Relaxed structures: Pd2SnGe

Films of Pd2SnGe with (100) faces were cut to different thicknesses. Each has the bulk's composition, and bare surfaces. Indices refer to the conventional cell of the ordered crystal (Pmn21). The in-plane lattice was held at the bulk's, and all atoms relaxed.

The (100) surface of Pd2SnGe (Pmn21), 3.6 Å film, relaxed in LDA (VASP):
8
Lattice="6.1079 0 0 0 6.2524 0 0 0 14.7754" pbc="T T F"
Sn 0.002 0 5.887
Ge 3.055 3.126 6.4
Pd 1.51 1.565 7.388
Pd 4.598 1.562 7.387
Pd 1.51 4.688 7.388
Pd 4.598 4.691 7.387
Ge 3.053 0 8.375
Sn 6.106 3.126 8.888

The (100) surface of Pd2SnGe (Pmn21), 5.3 Å film, relaxed in LDA (VASP):
12
Lattice="6.1079 0 0 0 6.2524 0 0 0 16.5508" pbc="T T F"
Sn 5.762 0.41 6.48
Ge 2.656 2.762 6.612
Pd 4.521 4.316 6.679
Pd 1.721 5.048 6.703
Pd 1.588 1.197 8.275
Pd 4.399 1.887 8.275
Sn 0.31 3.549 8.275
Ge 3.447 5.81 8.275
Pd 1.721 5.048 9.847
Ge 2.656 2.762 9.939
Pd 4.521 4.316 9.872
Sn 5.762 0.41 10.07
